Computed properties of TaWRu4Ir2 (C2/m)

The starting structure is that of TaRu3 (Pm-3m), with 1/3 of the Ru replaced by Ir and 1/2 of the Ta replaced by W in one ordered arrangement.

How was it computed?
Our DFT code relaxed the cell in r2SCAN, with our DFT code's soft PAW datasets, plane waves to 500 eV, Gaussian smearing of 0.1 eV. A copy was also relaxed with the hybrid HSE06 (our DFT code).

Computing times, on virtual CPUs of a shared AMD EPYC server
Method | k-points | One run
r2SCAN (our DFT code) | 8×8×8 | 2.2 min on 1 CPU
MS-PBEl (VASP) | 8×8×8 | not given
r2SCAN+SOC (our DFT code) | 8×8×8 | 78 s on 4 CPUs
HSE06 (our DFT code) | 7×7×7 | 49 s on 8 CPUs
One run is the wall time to compute the 8-atom cell from scratch, at fixed geometry with those k-points, plus any analysis of its bands, orbitals and charges, which differs between methods.

The resistivity is only the part that phonons cause in a perfect, ordered crystal, by the Boltzmann equation with harmonic phonons and no thermal expansion. In tests, half of 74 compounds measured 1.1 to 2 times r2SCAN's value, or 1.2 to 2.1 times PBEsol's, in part from their defects. A quarter measured more, carbides often several times as much, and a few about a third less than was computed. Spin-orbit coupling is left out, and can matter with Ir or Ta or W: in tests with Ta, W, Re, Ir and Pt, leaving it out put the resistivity 4 to 36% low. The mean over directions is the inverse of the mean conductivity, and is near a polycrystal's value. HSE06 tends to make a metal's bands too wide and its moments too large, so a GGA is often nearer to measurement.

Where are the atoms?
The crystal is monoclinic (C2/m). Its primitive cell in JSON:
{"lattice_angstrom": [[4.7351, -2.7258, 0.0019], [4.7351, 2.7258, 0.0019], [-3.1549, 0.0, 4.4577]], "species": ["Ru", "Ru", "Ru", "Ru", "Ta", "W", "Ir", "Ir"], "fractional": [[0.5, 0.0, 0.0], [0.0, 0.0, 0.0], [0.5, 0.5, 0.5], [0.0, 0.5, 0.0], [0.0, 0.0, 0.5], [0.5, 0.5, 0.0], [0.5, 0.0, 0.5], [0.0, 0.5, 0.5]]}

What does the calculation predict?
Formation energy (eV/atom): r2SCAN gives −0.295, HSE06 gives −0.355
Volume per atom (Å³): r2SCAN gives 14.39, HSE06 gives 14.19
Resistivity from phonons at 300 K (mean over directions), in μΩ cm: r2SCAN gives 11.7

It has no band gap in r2SCAN, and the states at the Fermi level are mainly Ru d. It has none in HSE06 either.

What is known of its stability?
At 0 K, r2SCAN finds no imaginary vibration in a supercell of 64 atoms.